Orthorhombic NbSb2O6 from first principles

NbSb2O6 was built from NbBi2O6 (Pbca) by replacing Bi by Sb.

Structure relaxed by PBEsol in a DFT program. Relaxed separately: the machine-learned potential SevenNet-l3i5.

Computing times, on virtual CPUs of a shared Intel Xeon (Granite Rapids) server
Method | k-points | One run
PBEsol | 6×2×6 | 3.2 min on 4 CPUs
r2SCAN | 6×2×6 | 2 min on 8 CPUs
SevenNet-l3i5 | n/a | 1.9 s on 1 CPU
One run is the wall time to compute the 36-atom cell from scratch, at fixed geometry with those k-points, plus any analysis of its bands, orbitals and charges, which differs between methods.

A machine-learned potential finds that this structure, once disturbed, distorts and gains at least 42 meV per atom. The density of states is a broadened average over interpolated bands, and can be 20% or more from the value at the Fermi level itself.

data_NbSb2O6
_symmetry_space_group_name_H-M 'Pbca'
_symmetry_Int_Tables_number 61
_cell_length_a 5.182
_cell_length_b 5.466
_cell_length_c 17.306
_cell_angle_alpha 90
_cell_angle_beta 90
_cell_angle_gamma 90
loop_
_atom_site_label
_atom_site_fract_x
_atom_site_fract_y
_atom_site_fract_z
O1 0.3503 0.3317 0.267
O2 0.288 0.2221 0.0288
O3 0.1314 0.4974 0.3895
Nb1 0 0 0
Sb1 0.058 0.1672 0.3285

Method | Formation energy (eV/atom) | Volume per atom (Å³) | Density of states within 0.4 eV of E_F (states/eV per atom)
PBEsol | −1.788 | 13.62 | 0.28
SevenNet-l3i5 | −1.714 | 14.43 | n/a

It has no band gap in PBEsol, and the states at the Fermi level are mainly O p and Sb s.

At 0 K, SevenNet-l3i5 finds it unstable, with imaginary vibration at the zone centre (down to 219i cm⁻¹).